Relaxed structures: Mn3PtZn4

In Mn3PtZn4, the spins of the Mn atoms were started parallel, alternating in sign from one plane of Mn to the next, or absent. Indices refer to the conventional cell of the ordered crystal (Cmmm). On the tetragonal axes of the simpler crystal in which Mn and Pt aren't told apart, (100) is of the type {001}. The atoms, the lattice and the sizes of the moments relaxed in each state.

Mn3PtZn4 (Cmmm), spins ferromagnetic, relaxed in PBEsol (GPAW):
{"group": "Cmmm", "cell": {"a": 7.237, "b": 7.741, "c": 3.778}, "sites": [["Mn", "2b", 0, 0.5, 0], ["Mn", "4j", 0, 0.2545, 0.5], ["Pt", "2a", 0, 0, 0], ["Zn", "4e", 0.25, 0.25, 0], ["Zn", "4h", 0.2466, 0.5, 0.5]]}

Mn3PtZn4 (Cmmm), spins alternating (100) planes, relaxed in PBEsol (GPAW):
{"group": "Cmmm", "cell": {"a": 7.389, "b": 7.631, "c": 3.753}, "sites": [["Mn", "2b", 0, 0.5, 0], ["Mn", "4j", 0, 0.2567, 0.5], ["Pt", "2a", 0, 0, 0], ["Zn", "4e", 0.25, 0.25, 0], ["Zn", "4h", 0.2464, 0.5, 0.5]]}

Mn3PtZn4 (Cmmm), no spin, relaxed in PBEsol (GPAW):
{"group": "Cmmm", "cell": {"a": 7.207, "b": 7.773, "c": 3.573}, "sites": [["Mn", "2b", 0, 0.5, 0], ["Mn", "4h", 0.2046, 0.5, 0.5], ["Pt", "2a", 0, 0, 0], ["Zn", "4e", 0.25, 0.25, 0], ["Zn", "4j", 0, 0.2355, 0.5]]}
